Relaxed structures: Pt2Al3

In Pt2Al3, one Pt atom in 18 was replaced by Sc or Zr. All runs used one cell of 45 atoms, in which the atoms and the lattice relaxed.

Sc substituting for Pt in Pt2Al3 (P-3m1), 1 in 18, relaxed in r2SCAN:
{"group": "R3m", "cell": {"a": 12.739, "c": 15.608}, "sites": [["Al", "3a", 0, 0, 0.109], ["Al", "3a", 0, 0, 0.4377], ["Al", "3a", 0, 0, 0.7646], ["Al", "9b", 0.0995, 0.5498, 0.5377], ["Al", "9b", 0.1102, 0.5551, 0.8905], ["Al", "9b", 0.1108, 0.2217, 0.554], ["Al", "9b", 0.2108, 0.4216, 0.6785], ["Al", "9b", 0.2213, 0.4426, 0.3407], ["Al", "9b", 0.2221, 0.1111, 0.3399], ["Al", "18c", 0.0006, 0.327, 0.4401], ["Pt", "3a", 0, 0, 0.2778], ["Pt", "3a", 0, 0, 0.61], ["Pt", "9b", 0.2174, 0.1087, 0.8385], ["Pt", "9b", 0.2197, 0.1098, 0.1684], ["Pt", "9b", 0.2207, 0.1104, 0.5008], ["Pt", "18c", 0.0002, 0.3339, 0.9463], ["Sc", "3a", 0, 0, 0.9361]]}

Sc substituting for Pt in Pt2Al3 (P-3m1), 1 in 18, relaxed in PBEsol:
{"group": "R3m", "cell": {"a": 12.71, "c": 15.591}, "sites": [["Al", "3a", 0, 0, 0.1078], ["Al", "3a", 0, 0, 0.4376], ["Al", "3a", 0, 0, 0.7645], ["Al", "9b", 0.1001, 0.5501, 0.5389], ["Al", "9b", 0.1102, 0.5551, 0.8906], ["Al", "9b", 0.111, 0.2219, 0.5542], ["Al", "9b", 0.2121, 0.4242, 0.6783], ["Al", "9b", 0.2213, 0.4426, 0.3408], ["Al", "9b", 0.2222, 0.4444, 0.0069], ["Al", "18c", 0.0007, 0.3275, 0.4397], ["Pt", "3a", 0, 0, 0.2773], ["Pt", "3a", 0, 0, 0.6093], ["Pt", "9b", 0.2178, 0.1089, 0.8384], ["Pt", "9b", 0.2194, 0.1097, 0.169], ["Pt", "9b", 0.2209, 0.1105, 0.5014], ["Pt", "18c", 0.0001, 0.3331, 0.279], ["Sc", "3a", 0, 0, 0.9354]]}

Zr substituting for Pt in Pt2Al3 (P-3m1), 1 in 18, relaxed in r2SCAN:
{"group": "R3m", "cell": {"a": 12.733, "c": 15.657}, "sites": [["Al", "3a", 0, 0, 0.108], ["Al", "3a", 0, 0, 0.4377], ["Al", "3a", 0, 0, 0.7641], ["Al", "9b", 0.0989, 0.5494, 0.5391], ["Al", "9b", 0.1101, 0.5551, 0.8903], ["Al", "9b", 0.111, 0.222, 0.5536], ["Al", "9b", 0.2111, 0.4222, 0.6792], ["Al", "9b", 0.2213, 0.4427, 0.3402], ["Al", "9b", 0.222, 0.4441, 0.0068], ["Al", "18c", 0.0011, 0.3269, 0.4401], ["Pt", "3a", 0, 0, 0.2777], ["Pt", "3a", 0, 0, 0.6101], ["Pt", "9b", 0.2192, 0.1096, 0.8366], ["Pt", "9b", 0.2199, 0.1099, 0.169], ["Pt", "9b", 0.2207, 0.1103, 0.5007], ["Pt", "18c", 0.0003, 0.3334, 0.28], ["Zr", "3a", 0, 0, 0.9358]]}

Zr substituting for Pt in Pt2Al3 (P-3m1), 1 in 18, relaxed in PBEsol:
{"group": "R3m", "cell": {"a": 12.701, "c": 15.644}, "sites": [["Al", "3a", 0, 0, 0.1068], ["Al", "3a", 0, 0, 0.4375], ["Al", "3a", 0, 0, 0.7638], ["Al", "9b", 0.0996, 0.5498, 0.5399], ["Al", "9b", 0.11, 0.555, 0.8905], ["Al", "9b", 0.1111, 0.5555, 0.2208], ["Al", "9b", 0.2128, 0.4256, 0.6791], ["Al", "9b", 0.2213, 0.4426, 0.3403], ["Al", "9b", 0.222, 0.444, 0.0072], ["Al", "18c", 0.0009, 0.3274, 0.4397], ["Pt", "3a", 0, 0, 0.2772], ["Pt", "3a", 0, 0, 0.6093], ["Pt", "9b", 0.2196, 0.1098, 0.1698], ["Pt", "9b", 0.2197, 0.1099, 0.8365], ["Pt", "9b", 0.2209, 0.1105, 0.5013], ["Pt", "18c", 0.0001, 0.3334, 0.6127], ["Zr", "3a", 0, 0, 0.9351]]}
